Relaxed structures: TaPtS3Se

In TaPtS3Se, one S atom in 12 (site 2 of 3) was replaced by N, Cl or As. All runs used one cell of 24 atoms, in which the atoms and the lattice relaxed.

TaPtS3Se (P3m1), relaxed in PBE+D3(BJ) (VASP):
{"group": "P3m1", "cell": {"a": 3.478, "c": 10.969}, "sites": [["Pt", "1b", "1/3", "2/3", 0.9964], ["S", "1a", 0, 0, 0.8811], ["S", "1c", "2/3", "1/3", 0.1117], ["S", "1c", "2/3", "1/3", 0.6432], ["Se", "1a", 0, 0, 0.3578], ["Ta", "1b", "1/3", "2/3", 0.5098]]}

N substituting for S (site 2 of 3) in TaPtS3Se (P3m1), 1 in 12, relaxed in PBE+D3(BJ) (VASP):
{"group": "P3m1", "cell": {"a": 6.892, "c": 10.9}, "sites": [["N", "1a", 0, 0, 0.9118], ["Pt", "1c", "2/3", "1/3", 0.9946], ["Pt", "3d", 0.1612, 0.3224, 0.9915], ["S", "1b", "1/3", "2/3", 0.1022], ["S", "1b", "1/3", "2/3", 0.6452], ["S", "3d", 0.3323, 0.1662, 0.1111], ["S", "3d", 0.3326, 0.1663, 0.647], ["S", "3d", 0.5009, 0.0019, 0.8761], ["Se", "1a", 0, 0, 0.356], ["Se", "3d", 0.0004, 0.5002, 0.3566], ["Ta", "1c", "2/3", "1/3", 0.5116], ["Ta", "3d", 0.1661, 0.3322, 0.5107]]}

Cl substituting for S (site 2 of 3) in TaPtS3Se (P3m1), 1 in 12, relaxed in PBE+D3(BJ) (VASP):
{"group": "P3m1", "cell": {"a": 6.953, "c": 11.035}, "sites": [["Cl", "1a", 0, 0, 0.8706], ["Pt", "1c", "2/3", "1/3", 0.9992], ["Pt", "3d", 0.1708, 0.3417, 0.0027], ["S", "1b", "1/3", "2/3", 0.1172], ["S", "1b", "1/3", "2/3", 0.6398], ["S", "3d", 0.0009, 0.5005, 0.8846], ["S", "3d", 0.3342, 0.1671, 0.1151], ["S", "3d", 0.335, 0.1675, 0.639], ["Se", "1a", 0, 0, 0.3558], ["Se", "3d", 0.0019, 0.5009, 0.3554], ["Ta", "1c", "2/3", "1/3", 0.5045], ["Ta", "3d", 0.1661, 0.3323, 0.5074]]}

As substituting for S (site 2 of 3) in TaPtS3Se (P3m1), 1 in 12, relaxed in PBE+D3(BJ) (VASP):
{"group": "P3m1", "cell": {"a": 6.973, "c": 10.841}, "sites": [["As", "1a", 0, 0, 0.8676], ["Pt", "1c", "2/3", "1/3", 0.9963], ["Pt", "3d", 0.1687, 0.3375, 0.9969], ["S", "1b", "1/3", "2/3", 0.1322], ["S", "1b", "1/3", "2/3", 0.644], ["S", "3d", 0.0019, 0.501, 0.882], ["S", "3d", 0.3298, 0.1649, 0.6447], ["S", "3d", 0.3305, 0.1652, 0.1099], ["Se", "1a", 0, 0, 0.3556], ["Se", "3d", 0.5004, 0.0009, 0.3556], ["Ta", "1c", "2/3", "1/3", 0.512], ["Ta", "3d", 0.1676, 0.3353, 0.5084]]}
